Monoclinic KNaAg2Se2 from first principles

KNaAg2Se2 was built from KAg3Se2 (C2/m) by replacing 33.3% of the Ag by Na in an ordered pattern.

Method
Structure relaxed by PBE in the program VASP. Relaxed separately: the machine-learned potential SevenNet-0.

Computing times, on virtual CPUs of a shared server
Method | k-points | One run
PBE (VASP) | 5×5×3 | 6.6 min on 1 CPU
SevenNet-0 | n/a | under 1 s on 1 CPU
One run is the wall time to compute the 12-atom cell from scratch, at fixed geometry with those k-points, plus any analysis of its bands, orbitals and charges, which differs between methods.

An atom moved by 0.9 Å as the cell relaxed, so its bonds may not be those that it was built with.

Structure
The crystal is monoclinic (Cm). Its primitive cell in extended XYZ format, in Å:
12
Lattice="0 -4.5868 0 -8.8555 2.2934 0.7193 4.7368 0 -8.5404" pbc="T T T"
K -1.281 -2.293 -7.95
K -1.769 0 -0.345
Se 0.915 -2.293 -1.861
Se 3.307 -2.293 -6.374
Se -3.762 -2.293 -1.887
Se -0.546 0 -5.547
Ag -4.765 -2.293 -4.361
Ag 0.829 0 -3.143
Ag -3.051 0 -5.272
Ag 1.08 -2.293 -4.98
Na -1.534 -2.293 -3.558
Na -5.279 0 -2.366

Properties
Property | Method and value
Band gap (eV) | PBE gives 0.47
Formation energy (eV/atom) | PBE gives −0.627, SevenNet-0 gives −0.648
Volume per atom (Å³) | PBE gives 27.61, SevenNet-0 gives 27.99
Bulk modulus (GPa) | SevenNet-0 gives 16
Harmonic-mean electron mass (m_e) | PBE gives 0.196
Harmonic-mean hole mass (m_e) | PBE gives 0.69

In PBE the gap is indirect; the valence edge is mainly Se p and Ag d.

Stability
At 0 K, SevenNet-0 finds no imaginary vibration in a supercell of 24 atoms.